Relaxed structures: InGa3P4

In InGa3P4, every Ga atom was replaced by B or Al. Each began in the structure of InGa3P4, and the atoms and the lattice relaxed within its symmetry.

InAl3P4 (R3m), relaxed in PBE (VASP):
{"group": "R3m", "cell": {"a": 3.969, "c": 38.964}, "sites": [["Al", "3a", 0, 0, 0.2526], ["Al", "3a", 0, 0, 0.7475], ["Al", "3a", 0, 0, 0], ["In", "3a", 0, 0, 0.4995], ["P", "3a", 0, 0, 0.1919], ["P", "3a", 0, 0, 0.4335], ["P", "3a", 0, 0, 0.6862], ["P", "3a", 0, 0, 0.9388]]}

InAl3P4 (R3m), held on the lattice of InGa3P4, relaxed in PBE (VASP):
{"group": "R3m", "cell": {"a": 3.971, "c": 39.045}, "sites": [["Al", "3a", 0, 0, 0], ["Al", "3a", 0, 0, 0.2525], ["Al", "3a", 0, 0, 0.7474], ["In", "3a", 0, 0, 0.5005], ["P", "3a", 0, 0, 0.0612], ["P", "3a", 0, 0, 0.3137], ["P", "3a", 0, 0, 0.5665], ["P", "3a", 0, 0, 0.8081]]}
